Relaxed structures: MgV2S6

Biaxial strain was applied to MgV2S6 in the (001) plane. Positive strain is tensile. The atoms and the rest of the lattice relaxed, so that the only stress is the imposed one.

MgV2S6 (C2/m), -3% biaxial strain in the (001) plane, relaxed in r2SCAN:
{"group": "C2/m", "cell": {"a": 11.444, "b": 4.068, "c": 8.705, "beta": 98.65}, "sites": [["Mg", "2a", 0, 0, 0], ["S", "4i", 0.0698, 0, 0.7353], ["S", "4i", 0.1411, 0.5, 0.0956], ["S", "4i", 0.2063, 0, 0.4015], ["V", "4i", 0.2407, 0, 0.6881]]}

MgV2S6 (C2/m), -3% biaxial strain in the (001) plane, relaxed in PBEsol:
{"group": "C2/m", "cell": {"a": 11.238, "b": 4.038, "c": 8.594, "beta": 99.21}, "sites": [["Mg", "2a", 0, 0, 0], ["S", "4i", 0.0611, 0, 0.7292], ["S", "4i", 0.1451, 0.5, 0.0906], ["S", "4i", 0.2089, 0, 0.4011], ["V", "4i", 0.2366, 0, 0.6879]]}

MgV2S6 (C2/m), -1.5% biaxial strain in the (001) plane, relaxed in r2SCAN:
{"group": "C2/m", "cell": {"a": 11.621, "b": 4.131, "c": 8.61, "beta": 99.47}, "sites": [["Mg", "2a", 0, 0, 0], ["S", "4i", 0.0707, 0, 0.7345], ["S", "4i", 0.14, 0.5, 0.0946], ["S", "4i", 0.2121, 0, 0.4001], ["V", "4i", 0.2393, 0, 0.6881]]}

MgV2S6 (C2/m), -1.5% biaxial strain in the (001) plane, relaxed in PBEsol:
{"group": "C2/m", "cell": {"a": 11.413, "b": 4.101, "c": 8.5, "beta": 100.1}, "sites": [["Mg", "2a", 0, 0, 0], ["S", "4i", 0.0624, 0, 0.7285], ["S", "4i", 0.1438, 0.5, 0.0889], ["S", "4i", 0.2149, 0, 0.3999], ["V", "4i", 0.2355, 0, 0.6882]]}

MgV2S6 (C2/m), +1.5% biaxial strain in the (001) plane, relaxed in r2SCAN:
{"group": "C2/m", "cell": {"a": 11.978, "b": 4.257, "c": 8.437, "beta": 100.74}, "sites": [["Mg", "2a", 0, 0, 0], ["S", "4i", 0.0746, 0, 0.7355], ["S", "4i", 0.1373, 0.5, 0.094], ["S", "4i", 0.2213, 0, 0.3977], ["V", "4i", 0.238, 0, 0.6881]]}

MgV2S6 (C2/m), +1.5% biaxial strain in the (001) plane, relaxed in PBEsol:
{"group": "C2/m", "cell": {"a": 11.764, "b": 4.226, "c": 8.331, "beta": 101.54}, "sites": [["Mg", "2a", 0, 0, 0], ["S", "4i", 0.0672, 0, 0.7297], ["S", "4i", 0.1403, 0.5, 0.0872], ["S", "4i", 0.2242, 0, 0.3978], ["V", "4i", 0.2349, 0, 0.6883]]}

MgV2S6 (C2/m), +3% biaxial strain in the (001) plane, relaxed in r2SCAN:
{"group": "C2/m", "cell": {"a": 12.152, "b": 4.32, "c": 8.357, "beta": 101.25}, "sites": [["Mg", "2a", 0, 0, 0], ["S", "4i", 0.0772, 0, 0.7369], ["S", "4i", 0.1355, 0.5, 0.0945], ["S", "4i", 0.2253, 0, 0.3968], ["V", "4i", 0.2379, 0, 0.6879]]}

MgV2S6 (C2/m), +3% biaxial strain in the (001) plane, relaxed in PBEsol:
{"group": "C2/m", "cell": {"a": 11.936, "b": 4.288, "c": 8.252, "beta": 102.18}, "sites": [["Mg", "2a", 0, 0, 0], ["S", "4i", 0.0701, 0, 0.731], ["S", "4i", 0.1383, 0.5, 0.0869], ["S", "4i", 0.2284, 0, 0.3968], ["V", "4i", 0.235, 0, 0.6882]]}

MgV2S6 (C2/m), +3% biaxial strain in the (001) plane, other dimensions held, relaxed in r2SCAN:
{"group": "C2/m", "cell": {"a": 12.155, "b": 4.32, "c": 8.529, "beta": 100.48}, "sites": [["Mg", "2a", 0, 0, 0], ["S", "4i", 0.082, 0, 0.743], ["S", "4i", 0.1321, 0.5, 0.103], ["S", "4i", 0.2235, 0, 0.3993], ["V", "4i", 0.2406, 0, 0.6866]]}

MgV2S6 (C2/m), +3% biaxial strain in the (001) plane, other dimensions held, relaxed in PBEsol:
{"group": "C2/m", "cell": {"a": 11.938, "b": 4.288, "c": 8.422, "beta": 101.18}, "sites": [["Mg", "2a", 0, 0, 0], ["S", "4i", 0.0745, 0, 0.7373], ["S", "4i", 0.1352, 0.5, 0.0966], ["S", "4i", 0.2268, 0, 0.3994], ["V", "4i", 0.2374, 0, 0.6867]]}
